Relaxed structures: B6P5As

In B6P5As, one P atom in 10 (site 2 of 5) was replaced by S or Se. All runs used one cell of 24 atoms, in which the atoms and the lattice relaxed.

B6P5As (Cm), relaxed in r2SCAN (VASP):
{"group": "Cm", "cell": {"a": 16.805, "b": 3.235, "c": 5.604, "beta": 109.46}, "sites": [["As", "2a", 0.2919, 0.5, 0.4593], ["B", "2a", 0.0005, 0, 0.9994], ["B", "2a", 0.1622, 0.5, 0.3293], ["B", "2a", 0.1668, 0, 0.8329], ["B", "2a", 0.335, 0.5, 0.1586], ["B", "2a", 0.3362, 0, 0.6795], ["B", "2a", 0.4994, 0, 0.5004], ["P", "2a", 0.1238, 0, 0.1228], ["P", "2a", 0.124, 0.5, 0.625], ["P", "2a", 0.2923, 0, 0.958], ["P", "2a", 0.459, 0, 0.7941], ["P", "2a", 0.459, 0.5, 0.2906]]}

B6P5As (Cm), relaxed in PBEsol (GPAW):
{"group": "Cm", "cell": {"a": 16.769, "b": 3.228, "c": 5.591, "beta": 109.47}, "sites": [["As", "2a", 0.2918, 0.5, 0.4591], ["B", "2a", 0.0005, 0, 0.9994], ["B", "2a", 0.1621, 0.5, 0.3292], ["B", "2a", 0.1668, 0, 0.833], ["B", "2a", 0.335, 0.5, 0.1585], ["B", "2a", 0.3362, 0, 0.6797], ["B", "2a", 0.4993, 0, 0.5004], ["P", "2a", 0.1239, 0, 0.1227], ["P", "2a", 0.124, 0.5, 0.6252], ["P", "2a", 0.2922, 0, 0.9581], ["P", "2a", 0.459, 0, 0.7941], ["P", "2a", 0.459, 0.5, 0.2906]]}

S substituting for P (site 2 of 5) in B6P5As (Cm), 1 in 10, relaxed in r2SCAN (VASP):
24
Lattice="0.001 -6.4842 -0.0054 1.8681 3.2375 -5.2958 6.4901 -1.6177 5.2793" pbc="T T T"
B 1.868 -0.004 -5.296
B 3.717 -0.001 -2.654
B 3.707 -3.241 -2.592
P 5.59 -3.243 -1.991
P 2.77 -1.613 -2.011
P 5.584 -0.003 -1.99
P 2.768 1.61 -2.008
B 2.73 -4.824 -0.056
B 5.63 -3.249 -0.056
B 2.735 -1.664 -0.057
B 5.637 0.005 -0.056
B 8.352 1.619 -0.019
P 7.454 -3.24 0.643
S 1.842 -0.003 0.65
P 7.453 -0.004 0.645
As 4.651 -4.869 0.653
P 1.825 -3.243 0.662
As 4.66 -1.618 0.655
B 7.41 -3.242 2.618
B 7.41 0.004 2.619
B 4.64 -4.86 2.696
B 4.642 -1.619 2.704
P 6.502 -4.862 3.304
P 6.513 -1.619 3.304

S substituting for P (site 2 of 5) in B6P5As (Cm), 1 in 10, relaxed in PBEsol (GPAW):
24
Lattice="0.0012 -6.4684 -0.004 1.8669 3.2305 -5.2838 6.4664 -1.615 5.26" pbc="T T T"
B 3.707 -0.001 -2.65
B 3.697 -3.234 -2.606
P 5.574 -3.235 -1.994
P 2.763 -1.607 -2.01
P 5.569 -0.003 -1.991
P 2.762 1.604 -2.007
B 2.715 -4.822 -0.054
B 5.61 -3.242 -0.063
B 2.721 -1.65 -0.054
B 5.623 0.005 -0.061
B 8.332 -1.618 -0.023
B 0.003 0 0.003
As 4.635 -4.858 0.648
P 7.432 -3.233 0.636
P 7.434 -0.005 0.639
P 1.819 -3.235 0.662
As 4.647 -1.613 0.651
S 1.838 -0.002 0.651
B 7.384 -3.235 2.605
B 7.385 0.003 2.606
B 4.625 -4.849 2.687
B 4.627 -1.616 2.695
P 6.482 -4.851 3.291
P 6.494 -1.616 3.292

Se substituting for P (site 2 of 5) in B6P5As (Cm), 1 in 10, relaxed in r2SCAN (VASP):
24
Lattice="-0.0017 -6.5089 -0.0055 1.8807 3.2505 -5.3246 6.5382 -1.621 5.3115" pbc="T T T"
B 3.747 -0.001 -2.668
B 3.742 -3.253 -2.536
P 5.638 -3.252 -1.982
P 2.79 -1.622 -2.018
P 5.622 -0.001 -1.999
P 2.791 1.621 -2.015
B 2.791 -4.786 -0.078
B 2.788 -1.723 -0.079
B 5.665 0 -0.056
B 0.002 -3.253 -0.002
B 5.688 -3.252 -0.043
B 8.328 1.627 -0.047
P 7.485 -0.009 0.647
As 4.7 -4.874 0.658
P 1.841 -3.253 0.661
P 7.499 -3.243 0.651
As 4.694 -1.632 0.656
Se 1.859 -0.003 0.665
B 7.466 -3.253 2.637
B 7.463 0.008 2.636
B 4.673 -4.876 2.713
B 4.668 -1.624 2.712
P 6.546 -4.877 3.324
P 6.542 -1.623 3.312

Se substituting for P (site 2 of 5) in B6P5As (Cm), 1 in 10, relaxed in PBEsol (GPAW):
24
Lattice="-0.0021 -6.4911 -0.0057 1.8775 3.2415 -5.3105 6.5204 -1.616 5.2955" pbc="T T T"
B 3.738 -0.001 -2.662
B 3.734 -3.244 -2.539
P 5.624 -3.243 -1.98
P 2.782 -1.615 -2.016
P 5.608 -0.001 -1.996
P 2.783 1.615 -2.013
B 2.781 -4.778 -0.076
B 2.777 -1.712 -0.078
B 5.653 0.001 -0.057
B 0.001 -3.244 -0.002
B 5.673 -3.243 -0.046
B 8.311 1.623 -0.047
P 7.481 -3.232 0.649
P 7.467 -0.009 0.645
Se 1.852 -6.493 0.658
As 4.688 -4.861 0.656
P 1.834 -3.244 0.661
As 4.682 -1.626 0.654
B 7.446 -3.243 2.628
B 7.443 0.008 2.627
B 4.661 -4.863 2.705
B 4.656 -1.619 2.705
P 6.53 -4.863 3.314
P 6.527 -1.618 3.301
